Computed properties of Na3VSb2Cl2 (Fmm2)

Na3VSb2Cl2 was modelled from Na3VP2Cl2 (Fmm2; itself made from Ag3VO4 by substitution) by replacing P by Sb.

How was it computed?
We optimised the atoms and lattice with plane-wave PBE in VASP, keeping the symmetry. For comparison we relaxed it with the machine-learned potential PET-OMat-S.

Computing times, on virtual CPUs of a shared server
Method | k-points | One run
PBE (VASP) | 7×7×7 | 3.3 min on 4 CPUs
PET-OMat-S | n/a | under 1 s on 1 CPU
One run is the wall time to compute the 8-atom cell from scratch, at fixed geometry with those k-points, plus any analysis of its bands, orbitals and charges, which differs between methods.

An atom moved by 0.8 Å as the cell relaxed, so its bonds may not be those that it was built with. The cell's proportions changed by 65% as it relaxed. A machine-learned potential finds that this structure, once disturbed, distorts and gains at least 21 meV per atom. The density of states is a broadened average over interpolated bands, and can be 20% or more from the value at the Fermi level itself. The orbitals' densities at the program's own Fermi level add up to more than the PBE density of states. Two such values in three are over 10% too low, and some by half. Bulk Na3VSb2Cl2 was computed with parallel spins. At its relaxed geometry under PBE, the lower of two antiparallel starts ends within 15 meV per magnetic atom, so the true order is left open.

Where are the atoms?
data_Na3VSb2Cl2
_symmetry_space_group_name_H-M 'Fmm2'
_symmetry_Int_Tables_number 42
_cell_length_a 6.893
_cell_length_b 11.09
_cell_length_c 11.351
_cell_angle_alpha 90
_cell_angle_beta 90
_cell_angle_gamma 90
loop_
_atom_site_label
_atom_site_fract_x
_atom_site_fract_y
_atom_site_fract_z
Na1 0.25 0.25 0.3226
Na2 0 0 0.554
Sb1 0 0.2151 0.076
Cl1 0.2512 0 0.337
V1 0 0 0.9747

What does the calculation predict?
Property | Method and value
Formation energy (eV/atom) | PBE gives −0.656, PET-OMat-S gives −0.710
Spin moment per atom (μB) | PBE gives 0.25
Volume per atom (Å³) | PBE gives 27.11, PET-OMat-S gives 27.06
Density of states at E_F (states/eV per atom) | PBE gives 0.19

It has no band gap in PBE, and the states at the Fermi level are mainly V d and Sb p.

What is known of its stability?
At 0 K, PET-OMat-S finds it unstable, with imaginary vibration at the zone centre (down to 64i cm⁻¹).